Relaxed structures: GaAl3O6

One point defect at a time was put into GaAl3O6: O vacancy (site 1 of 2); Ga vacancy; H interstitial. The perfect cell has 40 atoms. Its lattice was held, and the atoms relaxed.

A neutral O vacancy (site 1 of 2) in GaAl3O6 (R3), 40-atom cell, relaxed in PBE (VASP):
39
Lattice="4.8722 -2.813 4.4149 4.8722 2.813 -4.4149 0 5.6259 4.4149" pbc="T T T"
Al 4.899 2.795 -2.439
O 5.644 1.507 -1.143
O 3.356 2.789 -1.131
O 5.618 4.137 -1.145
Al 2.437 1.379 -0.258
Al 7.298 1.415 -0.261
Al 4.875 5.639 -0.277
Ga 4.862 2.818 0.329
O 1.684 0.134 1.084
O 6.523 0.185 1.121
O 8.773 1.335 1.114
O 3.899 1.356 1.14
O 1.779 2.703 1.144
O 6.631 2.698 1.109
O 4.064 4.379 1.126
O 6.308 5.539 1.103
O 4.205 6.922 1.086
Al 4.88 0.018 2.027
Al 7.294 4.215 1.997
Al 2.4 4.266 1.977
Al 2.424 1.374 2.436
Al 4.875 5.626 2.442
Al 7.318 1.401 2.463
O 0.888 4.209 3.233
O 3.186 5.578 3.23
O 5.648 -1.294 3.304
O 3.354 -0.003 3.296
O 5.614 1.333 3.291
O 8.081 2.914 3.271
O 5.776 4.203 3.277
O 8.032 5.548 3.278
Al 4.866 2.825 4.17
Ga 2.531 4.091 4.622
Ga 7.307 4.236 4.749
Ga 4.871 0.003 4.771
O 4.069 1.596 5.517
O 6.322 2.764 5.51
O 4.233 4.13 5.577
Al 4.852 2.841 6.885

A neutral H interstitial in GaAl3O6 (R3), 40-atom cell, relaxed in PBE (VASP):
41
Lattice="4.8722 -2.813 4.4149 4.8722 2.813 -4.4149 0 5.6259 4.4149" pbc="T T T"
Al 4.919 2.754 -2.241
O 5.637 1.43 -1.177
O 3.316 2.8 -1.196
O 5.633 4.158 -1.179
Al 2.445 1.408 -0.282
Al 7.204 1.431 -0.312
Al 4.883 5.607 -0.285
H 9.15 0.609 0.231
Ga 4.863 2.827 0.562
O 8.935 1.229 0.983
O 1.614 0.156 1.121
O 6.517 0.188 1.085
O 3.827 1.247 1.112
O 6.809 2.643 1.129
O 1.778 2.716 1.063
O 4.018 4.498 1.109
O 6.337 5.521 1.081
O 4.225 6.962 1.1
Al 4.849 -0.036 1.97
Al 2.414 4.223 2.007
Al 7.327 4.208 2.005
Al 2.43 1.395 2.436
Al 4.849 5.604 2.425
Al 7.251 1.388 2.5
O 5.651 -1.318 3.234
O 5.571 1.336 3.248
O 3.208 2.914 3.236
O 8.109 2.892 3.247
O 0.906 4.199 3.248
O 5.799 4.185 3.233
O 3.348 -0.043 3.28
O 3.159 5.543 3.27
O 8.081 5.569 3.286
Al 4.848 2.85 4.117
Ga 4.905 0.082 4.706
Ga 2.405 4.228 4.759
Ga 7.326 4.202 4.786
O 4.079 1.601 5.51
O 6.31 2.732 5.49
O 4.198 4.096 5.487
Al 4.885 2.802 6.81
